Relaxed structures: NaBiS2

In NaBiS2, a fraction x of the Na atoms was replaced by Li. Every composition used one cell of 12 atoms with 3 of these sites, and the atoms and the lattice relaxed.

NaBiS2 (R-3m), relaxed in PBE (our DFT code):
{"group": "R-3m", "cell": {"a": 4.07, "c": 20.458}, "sites": [["Bi", "3a", 0, 0, 0], ["Na", "3b", 0, 0, 0.5], ["S", "6c", 0, 0, 0.2542]]}

NaBiS2 (R-3m), relaxed in optB88-vdW (SIESTA):
{"group": "R-3m", "cell": {"a": 4.092, "c": 20.308}, "sites": [["Bi", "3a", 0, 0, 0], ["Na", "3b", 0, 0, 0.5], ["S", "6c", 0, 0, 0.2519]]}

Na2LiBi3S6 (C2/m), relaxed in r2SCAN (our DFT code):
{"group": "C2/m", "cell": {"a": 6.97, "b": 12.063, "c": 7.008, "beta": 109.45}, "sites": [["Bi", "2b", 0, 0.5, 0], ["Bi", "4g", 0, 0.1669, 0], ["Li", "2c", 0, 0, 0.5], ["Na", "4h", 0, 0.333, 0.5], ["S", "4i", 0.2416, 0, 0.2436], ["S", "8j", 0.2469, 0.1629, 0.7528]]}

Na2LiBi3S6 (C2/m), relaxed in optB88-vdW (SIESTA):
{"group": "C2/m", "cell": {"a": 7.052, "b": 12.208, "c": 7.028, "beta": 109.6}, "sites": [["Bi", "2b", 0, 0.5, 0], ["Bi", "4g", 0, 0.1674, 0], ["Li", "2c", 0, 0, 0.5], ["Na", "4h", 0, 0.3332, 0.5], ["S", "4i", 0.2428, 0, 0.2496], ["S", "8j", 0.2448, 0.1627, 0.7469]]}

NaLi2Bi3S6 (C2/m), relaxed in optB88-vdW (SIESTA):
{"group": "C2/m", "cell": {"a": 7.006, "b": 12.122, "c": 6.877, "beta": 109.91}, "sites": [["Bi", "2a", 0, 0, 0], ["Bi", "4g", 0, 0.3342, 0], ["Li", "4h", 0, 0.1648, 0.5], ["Na", "2d", 0, 0.5, 0.5], ["S", "4i", 0.2369, 0, 0.7366], ["S", "8j", 0.2494, 0.1709, 0.259]]}

LiBiS2 (R-3m), relaxed in PBE (our DFT code):
{"group": "R-3m", "cell": {"a": 3.98, "c": 19.034}, "sites": [["Bi", "3a", 0, 0, 0], ["Li", "3b", 0, 0, 0.5], ["S", "6c", 0, 0, 0.2456]]}

LiBiS2 (R-3m), relaxed in r2SCAN (our DFT code):
{"group": "R-3m", "cell": {"a": 3.963, "c": 18.991}, "sites": [["Bi", "3a", 0, 0, 0], ["Li", "3b", 0, 0, 0.5], ["S", "6c", 0, 0, 0.2461]]}

LiBiS2 (started in R-3m), relaxed in optB88-vdW (SIESTA):
{"group": "C2/m", "cell": {"a": 6.942, "b": 4.008, "c": 6.733, "beta": 110.1}, "sites": [["Bi", "2a", 0, 0, 0], ["Li", "2d", 0, 0.5, 0.5], ["S", "4i", 0.2437, 0, 0.7308]]}
